Magnetic moments of AgCrTaO5 (C2/c)

The starting structure is that of NaGeTaO5 (C2/c), with Ge replaced by Cr, and Na replaced by Ag.

Method
VASP relaxed the atoms and the lattice in PBE+U, with PBE PAW potentials (O, Cr_pv, Ag, Ta_pv), a 520 eV cutoff, Gaussian smearing of 0.05 eV, U = 3.7 eV on Cr d and 4×4×3 k-points along the computed cell's own vectors. r2SCAN was run once at that geometry, with no U, from the same starting spins. Its potential for Cr has the 3p shell in the core. The spins are collinear and spin–orbit coupling is left out, so no moment has an orbital part. An atom's moment is the part within a sphere round it, so the atoms' moments needn't add up to the cell's. In a test, such moments on V to Ni lay typically 0.2 to 0.4 μB from measured ordered moments. In a test, a search of spin orders like the one below ended with antiparallel spins for three in four known antiferromagnets, and with parallel ones for seven in eight ferromagnets.

Computing times, on virtual CPUs of a shared Intel Xeon server
Method | k-points | Work | Runs | Total CPU time
PBE+U (VASP) | 4×4×3 | 1 cell of 16 atoms, relaxed | 4 | 29 min
r2SCAN (VASP) | 4×4×3 | 1 cell of 16 atoms, fixed geometry | 1 | 18 min
A total includes any relaxation, mostly from another method's geometry, and further runs for band edges, spin states, other properties or references, whose cells and meshes can differ.

The PBE+U formation energy is against the pure elements, each relaxed by the same method but with no U on Cr. It includes the fitted corrections of Wang et al. (2021) that the Materials Project uses: −0.687 eV for each O and −1.999 eV for each Cr. In a test on known compounds, such values lay typically 0.05 eV per atom from measured enthalpies, and over 0.18 in one case of ten. It doesn't show whether the crystal is stable against other compounds.

Structure
The crystal is monoclinic, C2/c (No. 15), with a = 7.369 Å, b = 8.972 Å, c = 7.619 Å, β = 116.0°. These and the sites are of the conventional cell, and the computed one has 16 atoms.

Element | Site | Position | Spin moment in PBE+U (μB) | Spin moment in r2SCAN (μB)
O | 4e | 0, 0.0608, 3/4 | 0.00 | 0.00
O | 8f | 0.0685, 0.2108, 0.0992 | −0.02 | 0.01
O | 8f | 0.2934, 0.0492, 0.6052 | −0.02 | 0.00
Cr | 4e | 0, 0.3296, 1/4 | 1.97 | 1.84
Ag | 4e | 0, 0.6759, 1/4 | 0.00 | 0.00
Ta | 4a | 0, 0, 0 | 0.04 | 0.05

Results
Net spin moment of the 16-atom cell: PBE+U gives 4.00 μB, r2SCAN gives 3.99 μB
Formation energy: PBE+U gives −2.197 eV/atom
Volume: PBE+U gives 14.15 Å³ per atom

In PBE+U the state given has parallel spins, and a gap at the computed k-points. Its spins started with sizes of 4 μB on Cr. The crystal was first relaxed from a start with parallel spins, and one other pattern of signs was then tried at that geometry. The first state is the one given. The other had antiparallel spins that cancel, and lay within 1 meV per atom of Cr of it, above or below. So small a difference leaves the true order open. The relaxation kept the symmetry of the atoms and their starting spins. Any distortions of under 0.02 Å were then averaged out.